Relaxed structures: Co6NiSi7

One point defect at a time was put into Co6NiSi7: Co vacancy (site 1 of 3); Co vacancy (site 2 of 3); B interstitial. The perfect cell has 28 atoms. Its lattice was held, and the atoms relaxed.

Co6NiSi7 (C2/m), spin-polarized, relaxed in PBEsol:
{"group": "C2/m", "cell": {"a": 16.097, "b": 3.885, "c": 4.776, "beta": 100.83}, "sites": [["Co", "4i", 0.0722, 0.5, 0.7077], ["Co", "4i", 0.1445, 0, 0.4301], ["Co", "4i", 0.2138, 0.5, 0.1412], ["Ni", "2a", 0, 0, 0], ["Si", "2c", 0, 0, 0.5], ["Si", "4i", 0.0715, 0.5, 0.2128], ["Si", "4i", 0.1431, 0, 0.9272], ["Si", "4i", 0.2143, 0.5, 0.6428]]}

A neutral Co vacancy (site 1 of 3) in Co6NiSi7 (C2/m), 28-atom cell, spin-polarized, relaxed in PBEsol:
27
Lattice="-0.9219 3.8848 4.6861 0.9219 3.8848 -4.6861 -8.0482 -1.9424 -0.0428" pbc="T T T"
Si -2.851 1.952 -3.052
Co -5.202 1.95 -2.705
Si -7.563 1.999 -2.338
Co -1.982 3.883 -2.046
Si -4.347 3.884 -1.683
Co -6.62 0.009 -1.379
Si -0.955 1.939 -1.015
Si -0.904 5.828 -1.028
Co -3.285 1.941 -0.667
Co -3.263 5.834 -0.709
Si -5.692 1.99 -0.408
Si -5.692 5.779 -0.407
Ni -8.018 1.98 -0.039
Ni -8.024 5.785 -0.028
Si -2.381 -0.014 0.32
Si -2.374 3.902 0.315
Co -4.78 -0.005 0.61
Co -4.788 3.882 0.64
Si -7.09 3.882 0.946
Si -7.105 -0.001 1.061
Co -1.383 1.937 1.337
Co -1.385 5.834 1.408
Si -3.785 1.932 1.638
Co -6.14 1.93 1.998
Si -8.486 1.888 2.35
Co -2.872 3.891 2.599
Si -5.191 3.887 3.001

A neutral Co vacancy (site 2 of 3) in Co6NiSi7 (C2/m), 28-atom cell, spin-polarized, relaxed in PBEsol:
27
Lattice="-0.9219 3.8848 4.6861 0.9219 3.8848 -4.6861 -8.0482 -1.9424 -0.0428" pbc="T T T"
Si -2.867 1.99 -3.088
Co -5.172 1.949 -2.684
Si -7.566 1.953 -2.375
Co -1.975 3.893 -2.042
Si -4.267 3.9 -1.781
Co -6.542 0.027 -1.402
Co -6.569 3.894 -1.361
Si -0.953 1.94 -0.996
Si -0.952 5.787 -1.016
Co -3.318 1.964 -0.697
Co -3.32 5.827 -0.723
Si -5.625 1.893 -0.312
Si -5.676 5.897 -0.322
Ni -0.239 -0.053 0.001
Ni -8 1.904 -0.028
Si -2.54 0.002 0.337
Si -2.346 3.891 0.335
Co -4.738 3.912 0.629
Si -6.999 -0.039 0.941
Si -7.102 3.911 0.941
Co -1.337 1.932 1.363
Co -1.396 5.82 1.432
Si -3.8 1.904 1.598
Co -6.137 1.962 1.992
Si -8.51 1.934 2.332
Co -2.867 3.87 2.607
Si -5.173 3.889 3.04

A neutral B interstitial in Co6NiSi7 (C2/m), 28-atom cell, spin-polarized, relaxed in PBEsol:
29
Lattice="-0.9219 3.8848 4.6861 0.9219 3.8848 -4.6861 -8.0482 -1.9424 -0.0428" pbc="T T T"
Ni 0.389 3.917 -4.1
Co -5.48 2.018 -2.606
Co -1.566 3.857 -2.536
Si -7.477 1.619 -1.907
Si -4.545 4.076 -1.757
Si -0.617 5.653 -1.469
Co -6.254 -0.301 -1.365
Co -3.132 2.21 -1.348
Si -0.825 1.808 -0.871
Co -6.536 3.576 -0.909
Si -5.185 1.692 -0.409
Si -2.217 4.185 -0.378
Si -5.821 5.611 -0.076
Si -2.897 0.474 0.028
B -1.879 6.371 -0.042
Ni -8.098 1.946 0.247
Co -4.197 3.713 0.418
Co -4.883 -0.172 0.869
Si -7.167 -0.023 0.947
Co -1.812 2.342 1.011
Si -7.2 3.978 1.089
Si -3.47 5.711 1.3
Co -5.992 2.063 1.602
Co -1.235 5.526 1.724
Si -3.803 1.84 1.853
Si -8.217 1.677 2.539
Si -5.056 4.073 2.452
Co -2.726 3.771 2.902
Co -4.703 2.256 3.832
